Computed properties of Cs4Au2PAs (Amm2)

This crystal was modelled from Cs4Ag2PAs (Amm2) by replacing Ag by Au.

Method
r2SCAN: meta-GGA DFT (our DFT code), gave the structure
HSE06: hybrid DFT (PySCF), at the r2SCAN geometry
PBEsol: plane-wave DFT (our DFT code), relaxed for itself
PET-MAD-S 1.6: machine-learned potential, relaxed for itself

Computing times, on virtual CPUs of a shared Intel Xeon server
Method | k-points | One run
r2SCAN (our DFT code) | 4×4×4 | 1.9 min on 1 CPU
PBEsol (our DFT code) | 4×4×4 | 65 s on 1 CPU
r2SCAN+D4 (our DFT code) | 4×4×4 | 86 s on 1 CPU
MS1 (VASP) | 4×4×4 | not given
HSE06 (PySCF) | 2×2×2 | not given
DSH (VASP) | 2×2×2 | not given
PET-MAD-S 1.6 | n/a | under 1 s on 1 CPU
One run is the wall time to compute the 8-atom cell from scratch, at fixed geometry with those k-points, plus any analysis of its bands, orbitals and charges, which differs between methods. One run of DSH (VASP) leaves out the run for its permittivity.

The formation energy's elemental references include orthorhombic P.

Properties
Property | Method and value
Band gap (eV) | r2SCAN gives 1.03, HSE06 gives 1.35, PBEsol gives 0.68
Formation energy (eV/atom) | r2SCAN gives −0.606, PBEsol gives −0.480, PET-MAD-S 1.6 gives −0.598
Volume per atom (Å³) | r2SCAN gives 36.10, PBEsol gives 34.17, PET-MAD-S 1.6 gives 36.16
Bulk modulus (GPa) | PBEsol gives 18, PET-MAD-S 1.6 gives 18
Harmonic-mean electron mass (m_e) | r2SCAN gives 0.418, PBEsol gives 0.376
Harmonic-mean hole mass (m_e) | r2SCAN gives 0.91, PBEsol gives 0.73

In r2SCAN the gap is indirect. The hybrid DSH in the program VASP disagrees on the band gap, giving 1.88 eV.

Stability
At 0 K, r2SCAN finds no imaginary vibration at the zone centre.

Structure
The crystal is orthorhombic (Amm2). Its primitive cell in fractional coordinates:
a, b, c = 6.757, 6.744, 6.744 Å; α, β, γ = 110.02°, 90°, 90°
P 0.5 0.8803 0.8803
As 0 0.4209 0.4209
Au 0.2565 0.6563 0.6563
Au 0.7435 0.6563 0.6563
Cs 0 0.1647 0.8251
Cs 0 0.8251 0.1647
Cs 0.5 0.4732 0.1313
Cs 0.5 0.1313 0.4732